Relaxed structures: Mo2IrCu

In Mo2IrCu at 8 GPa, every Ir atom was replaced by Al or Co. Each began in the structure of Mo2IrCu, and the atoms and the lattice relaxed at 8 GPa within its symmetry.

Mo2AlCu (Pmm2), at 8 GPa, relaxed in PBEsol (GPAW):
{"group": "Pmm2", "cell": {"a": 2.652, "b": 4.352, "c": 4.762}, "sites": [["Al", "1c", 0.5, 0, 0.3601], ["Cu", "1d", 0.5, 0.5, 0.643], ["Mo", "1a", 0, 0, 0.8529], ["Mo", "1b", 0, 0.5, 0.144]]}

Mo2CoCu (Pmm2), at 8 GPa, relaxed in PBEsol (GPAW):
{"group": "Pmm2", "cell": {"a": 2.584, "b": 4.231, "c": 4.583}, "sites": [["Co", "1c", 0.5, 0, 0.343], ["Cu", "1d", 0.5, 0.5, 0.6578], ["Mo", "1a", 0, 0, 0.8268], ["Mo", "1b", 0, 0.5, 0.1724]]}
